Tetragonal Mn2CuF6 from first principles

The starting structure is that of LiV2F6 (P42/mnm), with V replaced by Mn, and Li replaced by Cu.

Method
VASP relaxed the atoms and the lattice in PBE+U, with PBE PAW potentials (F, Mn_pv, Cu), a 520 eV cutoff, Gaussian smearing of 0.05 eV, U = 3.9 eV on Mn d and 5×5×2 k-points along the computed cell's own vectors. r2SCAN was run once at that geometry, with no U, from the same starting spins. The spins are collinear and spin–orbit coupling is left out, so no moment has an orbital part. An atom's moment is the part within a sphere round it, so the atoms' moments needn't add up to the cell's. In a test, such moments on V to Ni lay typically 0.2 to 0.4 μB from measured ordered moments. In a test, a search of spin orders like the one below ended with antiparallel spins for three in four known antiferromagnets, and with parallel ones for seven in eight ferromagnets.

Computing times, on virtual CPUs of a shared Intel Xeon server
Method | k-points | Work | Runs | Total CPU time
PBE+U (VASP) | 5×5×2 | 1 cell of 18 atoms, relaxed | 9 | 2.9 h
r2SCAN (VASP) | 5×5×2 | 1 cell of 18 atoms, fixed geometry | 1 | 37 min
A total includes any relaxation, mostly from another method's geometry, and further runs for band edges, spin states, other properties or references, whose cells and meshes can differ.

In a metal, r2SCAN tends to overstate moments. The PBE+U formation energy is against the pure elements, each relaxed by the same method but with no U on Mn. It includes the fitted corrections of Wang et al. (2021) that the Materials Project uses: −0.462 eV for each F and −1.668 eV for each Mn. In a test on known compounds, such values lay typically 0.05 eV per atom from measured enthalpies, and over 0.18 in one case of ten. It doesn't show whether the crystal is stable against other compounds.

Structure
The crystal is tetragonal (P42/mnm). Its 18-atom cell in POSCAR format:
Mn2CuF6
1.0
4.8435 0 0
0 4.8435 0
0 0 9.9513
F Mn Cu
12 4 2
Direct
0.6963 0.6963 0.6658
0.3037 0.3037 0.6658
0.2933 0.2933 0
0.2067 0.7933 0.5
0.7933 0.2067 0.5
0.7067 0.7067 0
0.3037 0.3037 0.3342
0.1963 0.8037 0.8342
0.8037 0.1963 0.8342
0.8037 0.1963 0.1658
0.1963 0.8037 0.1658
0.6963 0.6963 0.3342
0 0 0.6665
0.5 0.5 0.1665
0.5 0.5 0.8335
0 0 0.3335
0.5 0.5 0.5
0 0 0

Spin moments in μB, in the same order of atoms:
PBE+U: 0.01 0.01 −0.02 −0.02 −0.02 −0.02 0.01 0.01 0.01 0.01 0.01 0.01 4.63 4.63 4.63 4.63 −0.64 −0.64
r2SCAN: 0.04 0.04 0.00 0.00 0.00 0.00 0.04 0.04 0.04 0.04 0.04 0.04 4.56 4.56 4.56 4.56 −0.66 −0.66

Results
Net spin moment of the 18-atom cell: PBE+U gives 18.00 μB, r2SCAN gives 18.00 μB
Formation energy: PBE+U gives −2.577 eV/atom
Volume: PBE+U gives 12.97 Å³ per atom

In PBE+U the state given has antiparallel spins that don't cancel, and no gap or one of under 0.1 eV. Its spins started with sizes of 5 μB on Mn and 1 μB on Cu. The crystal was first relaxed from a start with parallel spins, and two other patterns of signs were then tried at that geometry. The lower lay 69 meV per atom of Cu or Mn below the first state, so it was relaxed in its turn and is the one given. The first had parallel spins, with a net moment of 21.20 μB for this cell. An order that wasn't tried may lie lower. The relaxation kept the symmetry of the atoms and their starting spins. Any distortions of under 0.02 Å were then averaged out.